Computed properties of Cu2NiSiSe4 (Pmn21)

This crystal was built from Cu2MnSiSe4 (Pmn21) by replacing Mn by Ni.

Method
Structure relaxed by PBEsol in the program VASP. Also run on that structure: r2SCAN (VASP) and the hybrid HSE06 (VASP). Relaxed separately: the machine-learned potential MACE-MPA-0.

Computing times, on virtual CPUs of a shared Intel Xeon server
Method | k-points | One run
PBEsol (VASP) | 4×4×5 | not given
r2SCAN (VASP) | 4×4×5 | not given
HSE06 (VASP) | 2×3×3 | not given
MACE-MPA-0 | n/a | under 1 s on 1 CPU
PBEsol+DMFT (w2dynamics) | 6×6×6 | 12 min on 16 CPUs
One run is the wall time to compute the 16-atom cell from scratch, at fixed geometry with those k-points, plus any analysis of its bands, orbitals and charges, which differs between methods. DMFT's k-points and times are for primitive cells, which can have fewer atoms, and one run covers its bands and all the iterations of its loop.

The density of states is a broadened average over interpolated bands, and can be 20% or more from the value at the Fermi level itself. Bulk Cu2NiSiSe4 was computed with parallel spins. At its relaxed geometry under PBEsol, one antiparallel start ends within 15 meV per magnetic atom, so the true order is left open.

Structure
data_Cu2NiSiSe4
_symmetry_space_group_name_H-M 'Pmn21'
_symmetry_Int_Tables_number 31
_cell_length_a 7.549
_cell_length_b 6.54
_cell_length_c 6.4
_cell_angle_alpha 90
_cell_angle_beta 90
_cell_angle_gamma 90
loop_
_atom_site_label
_atom_site_fract_x
_atom_site_fract_y
_atom_site_fract_z
Si1 0 0.6657 0.4895
Ni1 0 0.3411 0.9973
Cu1 0.2515 0.1693 0.4982
Se1 0 0.6625 0.855
Se2 0 0.3355 0.3563
Se3 0.2448 0.1711 0.8676

Properties
Property | Method and value
Formation energy (eV/atom) | PBEsol gives −0.231, MACE-MPA-0 gives −0.276
Spin moment per atom (μB) | PBEsol gives 0.08, r2SCAN gives 0.21, HSE06 gives 0.25
Volume per atom (Å³) | PBEsol gives 19.75, MACE-MPA-0 gives 20.71
Bulk modulus (GPa) | MACE-MPA-0 gives 65
Density of states within 0.4 eV of E_F (states/eV per atom) | PBEsol gives 0.69, r2SCAN gives 0.42

It has no band gap in PBEsol, and the states at the Fermi level are mainly Ni d and Se p. Dynamical mean-field theory (PBEsol+DMFT in w2dynamics; U = 8.5 eV and J = 0.93 eV on Ni d; a static U of 3 eV on Se p) describes the paramagnet at 600 K. Such results depend on U and J, and some true Mott insulators stay metals. The paramagnet is a Fermi liquid. It has a mass enhancement of 1.7 and no large unscreened d moment.

Stability
At 0 K, MACE-MPA-0 finds no imaginary vibration in a supercell of 64 atoms.